Relaxed structures: PdAu3Ag5Sn3

One point defect at a time was put into PdAu3Ag5Sn3: Pd vacancy; Ag vacancy (site 3 of 5); Ag interstitial. The perfect cell has 48 atoms. Its lattice was held, and the atoms relaxed.

PdAu3Ag5Sn3 (P3m1), relaxed in r2SCAN:
{"group": "P3m1", "cell": {"a": 3.106, "c": 27.602}, "sites": [["Ag", "1a", 0, 0, 0.0915], ["Ag", "1a", 0, 0, 0.2529], ["Ag", "1a", 0, 0, 0.5736], ["Ag", "1a", 0, 0, 0.7526], ["Ag", "1b", "1/3", "2/3", 0.493], ["Au", "1a", 0, 0, 0.9144], ["Au", "1b", "1/3", "2/3", 0.172], ["Au", "1b", "1/3", "2/3", 0.8328], ["Pd", "1a", 0, 0, 0.4136], ["Sn", "1b", "1/3", "2/3", 0.3406], ["Sn", "1b", "1/3", "2/3", 0.6632], ["Sn", "1b", "1/3", "2/3", 0.9999]]}

PdAu3Ag5Sn3 (P3m1), relaxed in PBEsol:
{"group": "P3m1", "cell": {"a": 3.066, "c": 27.313}, "sites": [["Ag", "1a", 0, 0, 0.2483], ["Ag", "1a", 0, 0, 0.4256], ["Ag", "1a", 0, 0, 0.7469], ["Ag", "1a", 0, 0, 0.909], ["Ag", "1b", "1/3", "2/3", 0.5064], ["Au", "1a", 0, 0, 0.0858], ["Au", "1b", "1/3", "2/3", 0.1677], ["Au", "1b", "1/3", "2/3", 0.8281], ["Pd", "1a", 0, 0, 0.586], ["Sn", "1b", "1/3", "2/3", 0.3369], ["Sn", "1b", "1/3", "2/3", 0.66], ["Sn", "1b", "1/3", "2/3", 0.9992]]}

A neutral Pd vacancy in PdAu3Ag5Sn3 (P3m1), 48-atom cell, relaxed in r2SCAN:
{"group": "P3m1", "cell": {"a": 6.211, "c": 27.602}, "sites": [["Ag", "1a", 0, 0, 0.0922], ["Ag", "1a", 0, 0, 0.2527], ["Ag", "1a", 0, 0, 0.5719], ["Ag", "1a", 0, 0, 0.7523], ["Ag", "1c", "2/3", "1/3", 0.4933], ["Ag", "3d", 0.0047, 0.5023, 0.5718], ["Ag", "3d", 0.0083, 0.5041, 0.2549], ["Ag", "3d", 0.1628, 0.3256, 0.4902], ["Ag", "3d", 0.5006, 0.0012, 0.7516], ["Ag", "3d", 0.501, 0.002, 0.0927], ["Au", "1a", 0, 0, 0.9138], ["Au", "1c", "2/3", "1/3", 0.1745], ["Au", "1c", "2/3", "1/3", 0.8321], ["Au", "3d", 0.1673, 0.3347, 0.1729], ["Au", "3d", 0.1676, 0.3352, 0.8323], ["Au", "3d", 0.5008, 0.0016, 0.9143], ["Pd", "3d", 0.5038, 0.0076, 0.4138], ["Sn", "1c", "2/3", "1/3", 0.0012], ["Sn", "1c", "2/3", "1/3", 0.339], ["Sn", "1c", "2/3", "1/3", 0.6607], ["Sn", "3d", 0.1616, 0.3232, 0.3439], ["Sn", "3d", 0.1663, 0.3326, 0.6625], ["Sn", "3d", 0.1669, 0.3337, 0.9998]]}

A neutral Pd vacancy in PdAu3Ag5Sn3 (P3m1), 48-atom cell, relaxed in PBEsol:
{"group": "P3m1", "cell": {"a": 6.132, "c": 27.313}, "sites": [["Ag", "1a", 0, 0, 0.0915], ["Ag", "1a", 0, 0, 0.2533], ["Ag", "1a", 0, 0, 0.5727], ["Ag", "1a", 0, 0, 0.7514], ["Ag", "1c", "2/3", "1/3", 0.4939], ["Ag", "3d", 0.0042, 0.5021, 0.5726], ["Ag", "3d", 0.0073, 0.5037, 0.2549], ["Ag", "3d", 0.1629, 0.3258, 0.4908], ["Ag", "3d", 0.5004, 0.0008, 0.7508], ["Ag", "3d", 0.5008, 0.0015, 0.0921], ["Au", "1a", 0, 0, 0.9139], ["Au", "1c", "2/3", "1/3", 0.1741], ["Au", "1c", "2/3", "1/3", 0.8317], ["Au", "3d", 0.1669, 0.3338, 0.1727], ["Au", "3d", 0.1674, 0.3347, 0.8319], ["Au", "3d", 0.5005, 0.0009, 0.9141], ["Pd", "3d", 0.5037, 0.0075, 0.4142], ["Sn", "1c", "2/3", "1/3", 0.0016], ["Sn", "1c", "2/3", "1/3", 0.3384], ["Sn", "1c", "2/3", "1/3", 0.6609], ["Sn", "3d", 0.1621, 0.3241, 0.3433], ["Sn", "3d", 0.1664, 0.3328, 0.6622], ["Sn", "3d", 0.1669, 0.3337, 0.0009]]}

A neutral Ag vacancy (site 3 of 5) in PdAu3Ag5Sn3 (P3m1), 48-atom cell, relaxed in r2SCAN:
{"group": "P3m1", "cell": {"a": 6.211, "c": 27.602}, "sites": [["Ag", "1b", "1/3", "2/3", 0.0922], ["Ag", "1b", "1/3", "2/3", 0.2544], ["Ag", "1b", "1/3", "2/3", 0.5728], ["Ag", "1b", "1/3", "2/3", 0.751], ["Ag", "3d", 0.0002, 0.5001, 0.493], ["Ag", "3d", 0.3213, 0.1606, 0.5707], ["Ag", "3d", 0.3328, 0.1664, 0.254], ["Ag", "3d", 0.3333, 0.1666, 0.7515], ["Ag", "3d", 0.3346, 0.1673, 0.0923], ["Au", "1a", 0, 0, 0.1729], ["Au", "1a", 0, 0, 0.8321], ["Au", "1b", "1/3", "2/3", 0.9142], ["Au", "3d", 0.0008, 0.5004, 0.1732], ["Au", "3d", 0.0015, 0.5008, 0.8319], ["Au", "3d", 0.3342, 0.1671, 0.9139], ["Pd", "1b", "1/3", "2/3", 0.4149], ["Pd", "3d", 0.3288, 0.1644, 0.4152], ["Sn", "1a", 0, 0, 0.3416], ["Sn", "1a", 0, 0, 0.6612], ["Sn", "1a", 0, 0, 0.9997], ["Sn", "3d", 0.0001, 0.5001, 0], ["Sn", "3d", 0.5005, 0.001, 0.6615], ["Sn", "3d", 0.5007, 0.0014, 0.3425]]}

A neutral Ag vacancy (site 3 of 5) in PdAu3Ag5Sn3 (P3m1), 48-atom cell, relaxed in PBEsol:
{"group": "P3m1", "cell": {"a": 6.132, "c": 27.313}, "sites": [["Ag", "1b", "1/3", "2/3", 0.0916], ["Ag", "1b", "1/3", "2/3", 0.2546], ["Ag", "1b", "1/3", "2/3", 0.5734], ["Ag", "1b", "1/3", "2/3", 0.7503], ["Ag", "3d", 0.3227, 0.1614, 0.5716], ["Ag", "3d", 0.3331, 0.1665, 0.2541], ["Ag", "3d", 0.3331, 0.1665, 0.7507], ["Ag", "3d", 0.3346, 0.1673, 0.0917], ["Ag", "3d", 0.5001, 0.0002, 0.4936], ["Au", "1a", 0, 0, 0.1727], ["Au", "1a", 0, 0, 0.8317], ["Au", "1b", "1/3", "2/3", 0.9139], ["Au", "3d", 0.0008, 0.5004, 0.173], ["Au", "3d", 0.0009, 0.5005, 0.8315], ["Au", "3d", 0.3338, 0.1669, 0.9138], ["Pd", "1b", "1/3", "2/3", 0.4153], ["Pd", "3d", 0.3279, 0.1639, 0.4157], ["Sn", "1a", 0, 0, 0.0009], ["Sn", "1a", 0, 0, 0.3408], ["Sn", "1a", 0, 0, 0.6611], ["Sn", "3d", 0.0001, 0.5001, 0.0008], ["Sn", "3d", 0.5005, 0.0009, 0.6614], ["Sn", "3d", 0.5006, 0.0012, 0.3419]]}
